Relaxed structures: TaNbP2

The Nb and Ta atoms of TaNbP2 were arranged in different patterns on the sites that they share. All patterns used one cell of 12 atoms with 6 of these sites, and the atoms and the lattice relaxed.

TaNbP2 (P1), relaxed in r2SCAN (VASP):
12
Lattice="2.3545 -5.7152 -0.001 2.354 5.715 -0.0009 -2.3576 0.0001 7.0642" pbc="T T T"
Nb 2.359 -3.812 0.001
P 2.361 2.853 0.002
Nb 3.54 -0.955 1.179
P 1.186 -0.003 1.179
P 2.355 -2.861 2.356
Ta 2.354 1.908 2.357
Ta 1.182 -0.95 3.532
P -1.175 -0.001 3.535
P 0.006 -2.855 4.71
Nb 0.007 1.906 4.711
Ta -1.179 -0.952 5.888
P 1.177 -0.008 5.887

TaNbP2 (P1), relaxed in PBEsol (VASP):
12
Lattice="2.3431 -5.6496 -0.0015 2.3423 5.6492 -0.0012 -2.3474 0.0004 7.0299" pbc="T T T"
Nb 2.347 -3.765 0.001
P 2.348 2.816 0
Nb 3.522 -0.941 1.172
P 1.179 -0.006 1.172
P 2.344 -2.83 2.343
Ta 2.343 1.89 2.345
Ta 1.176 -0.936 3.516
P -1.167 -0.003 3.516
P 0.005 -2.828 4.689
Nb 0.007 1.887 4.687
Ta -1.175 -0.938 5.858
P 1.17 -0.008 5.86
